Relaxed structures: WTi2S6

In WTi2S6, a fraction x of the Ti atoms was replaced by Hf. Every composition used one cell of 9 atoms with 2 of these sites, and the atoms and the lattice relaxed.

WTi2S6 (P-31m), spin-polarized, relaxed in PBEsol (GPAW):
{"group": "P-31m", "cell": {"a": 5.946, "c": 5.295}, "sites": [["S", "6k", 0, 0.3332, 0.2559], ["Ti", "2c", "1/3", "2/3", 0], ["W", "1b", 0, 0, 0.5]]}

WTi2S6 (P-31m), spin-polarized, relaxed in LDA (VASP) (doubtful):
{"group": "P-31m", "cell": {"a": 5.906, "c": 5.25}, "sites": [["S", "6k", 0, 0.3347, 0.2573], ["Ti", "2c", "1/3", "2/3", 0], ["W", "1b", 0, 0, 0.5]]}

WTi2S6 (P-31m), spin-polarized, relaxed in OFR2 (VASP):
{"group": "P-31m", "cell": {"a": 5.973, "c": 5.329}, "sites": [["S", "6k", 0, 0.3327, 0.2536], ["Ti", "2c", "1/3", "2/3", 0], ["W", "1b", 0, 0, 0.5]]}

WHfTiS6 (P312), spin-polarized, relaxed in LDA (VASP) (doubtful):
{"group": "P312", "cell": {"a": 6.008, "c": 5.317}, "sites": [["Hf", "1c", "1/3", "2/3", 0], ["S", "6l", 0.3368, 0.0121, 0.2599], ["Ti", "1e", "2/3", "1/3", 0], ["W", "1b", 0, 0, 0.5]]}

WHfTiS6 (P312), spin-polarized, relaxed in OFR2 (VASP) (doubtful):
{"group": "P312", "cell": {"a": 6.076, "c": 5.393}, "sites": [["Hf", "1c", "1/3", "2/3", 0], ["S", "6l", 0.3347, 0.0097, 0.2565], ["Ti", "1e", "2/3", "1/3", 0], ["W", "1b", 0, 0, 0.5]]}

WHf2S6 (P-31m), relaxed in LDA (VASP):
{"group": "P-31m", "cell": {"a": 6.116, "c": 5.369}, "sites": [["Hf", "2c", "1/3", "2/3", 0], ["S", "6k", 0, 0.3276, 0.2629], ["W", "1b", 0, 0, 0.5]]}

WHf2S6 (P-31m), relaxed in OFR2 (VASP):
{"group": "P-31m", "cell": {"a": 6.169, "c": 5.422}, "sites": [["Hf", "2c", "1/3", "2/3", 0], ["S", "6k", 0, 0.3267, 0.2608], ["W", "1b", 0, 0, 0.5]]}
